Computed properties of AlGa3CO4 (Cc)

This crystal was built from Al4CO4 (Cmc21) by replacing 75% of the Al by Ga in an ordered pattern.

Method
We optimised the atoms and lattice with plane-wave r2SCAN in our DFT code, keeping the symmetry. We then ran the hybrid HSE06 (VASP) on the result. For comparison we relaxed it with PBEsol (our DFT code).

Computing times, on virtual CPUs of a shared AMD EPYC server
Method | k-points | One run
r2SCAN (our DFT code) | 4×4×2 | 51 s on 1 CPU
PBEsol (our DFT code) | 4×4×2 | 35 s on 1 CPU
r2SCAN+D4 (our DFT code) | 4×4×2 | 26 s on 1 CPU
HISS (our DFT code) | 2×2×1 | 42 s on 1 CPU
HSE06 (VASP) | 2×2×1 | not given
One run is the wall time to compute the 18-atom cell from scratch, at fixed geometry with those k-points, plus any analysis of its bands, orbitals and charges, which differs between methods.

The formation energy's elemental references include diamond-cubic C.

Properties
Property | Method and value
Band gap (eV) | r2SCAN gives 3.54, HSE06 gives 4.52, PBEsol gives 3.01
Formation energy (eV/atom) | r2SCAN gives −1.769, PBEsol gives −1.602
Volume per atom (Å³) | r2SCAN gives 13.33, PBEsol gives 13.39
Mean static permittivity | r2SCAN gives 6.9, PBEsol gives 7.4
Bulk modulus (GPa) | PBEsol gives 118
Harmonic-mean electron mass (m_e) | r2SCAN gives 0.321, PBEsol gives 0.305

In r2SCAN the gap is direct; the valence edge is mainly C p and O p.

Stability
At 0 K, r2SCAN finds no imaginary vibration at the zone centre. Its r2SCAN energy of mixing from Al4CO4 and Ga4CO4 in the Cmc21 structure is +4 meV/atom.

Structure
Monoclinic, Cc (No. 9), with a = 5.885 Å, b = 8.770 Å, c = 9.295 Å, β = 90.6°
C 4a (0.494, 0.305, 0.323)
O 4a (0.007, 0.192, 0.159), 4a (0.009, 0.436, 0.301), 4a (0.246, 0.068, 0.532), 4a (0.258, 0.429, 0.038)
Ga 4a (0.500, 0.438, 0.494), 4a (0.001, 0.606, 0.415), 4a (0.263, 0.169, 0.712)
Al 4a (0.222, 0.335, 0.207)

Al has 1 C at 1.94 and 3 O at 1.78 to 1.83 Å; Ga has 1 C at 1.91 to 1.97 and 3 O at 1.83 to 1.95 Å.